Relaxed structures: Mg2ZnO3

In Mg2ZnO3, every Zn atom was replaced by Cu, Cd, Sn or Hg. Each began in the structure of Mg2ZnO3, and the atoms and the lattice relaxed within its symmetry.

Mg2SnO3 (Immm), unstable to distortion according to a learned potential, relaxed in PBE (VASP):
{"group": "Immm", "cell": {"a": 3.137, "b": 4.677, "c": 9.989}, "sites": [["Mg", "4i", 0, 0, 0.329], ["O", "2d", 0, 0.5, 0], ["O", "4j", 0, 0.5, 0.302], ["Sn", "2a", 0, 0, 0]]}

Mg2SnO3 (Immm), held on the lattice of Mg2ZnO3, relaxed in PBE (VASP):
{"group": "Immm", "cell": {"a": 3.029, "b": 4.274, "c": 9.073}, "sites": [["Mg", "4i", 0, 0, 0.3348], ["O", "2d", 0, 0.5, 0], ["O", "4j", 0, 0.5, 0.2991], ["Sn", "2a", 0, 0, 0]]}
